Relaxed structures: La2PdCuO6

In La2PdCuO6, every Cu atom was replaced by Ag or Au. Each began in the structure of La2PdCuO6, and the atoms and the lattice relaxed within its symmetry.

La2PdCuO6 (R-3), relaxed in PBEsol (VASP):
{"group": "R-3", "cell": {"a": 5.632, "c": 13.06}, "sites": [["Cu", "3a", 0, 0, 0], ["La", "6c", 0, 0, 0.249], ["O", "18f", 0.0032, 0.4256, 0.75], ["Pd", "3b", 0, 0, 0.5]]}

La2PdAgO6 (R-3), relaxed in PBEsol (VASP):
{"group": "R-3", "cell": {"a": 5.845, "c": 13.201}, "sites": [["Ag", "3a", 0, 0, 0], ["La", "6c", 0, 0, 0.257], ["O", "18f", 0.0252, 0.6092, 0.2523], ["Pd", "3b", 0, 0, 0.5]]}

La2PdAuO6 (R-3), unstable to distortion according to a learned potential, relaxed in PBEsol (VASP):
{"group": "R-3", "cell": {"a": 5.882, "c": 13.182}, "sites": [["Au", "3a", 0, 0, 0], ["La", "6c", 0, 0, 0.2575], ["O", "18f", 0.0217, 0.6084, 0.2534], ["Pd", "3b", 0, 0, 0.5]]}

La2PdAgO6 (R-3), held on the lattice of La2PdCuO6, relaxed in r2SCAN (VASP):
{"group": "R-3", "cell": {"a": 5.651, "c": 13.226}, "sites": [["Ag", "3a", 0, 0, 0], ["La", "6c", 0, 0, 0.2516], ["O", "18f", 0.0142, 0.5953, 0.2494], ["Pd", "3b", 0, 0, 0.5]]}

La2PdAgO6 (R-3), held on the lattice of La2PdCuO6, relaxed in PBEsol (VASP):
{"group": "R-3", "cell": {"a": 5.632, "c": 13.06}, "sites": [["Ag", "3a", 0, 0, 0], ["La", "6c", 0, 0, 0.2518], ["O", "18f", 0.0144, 0.5967, 0.2499], ["Pd", "3b", 0, 0, 0.5]]}
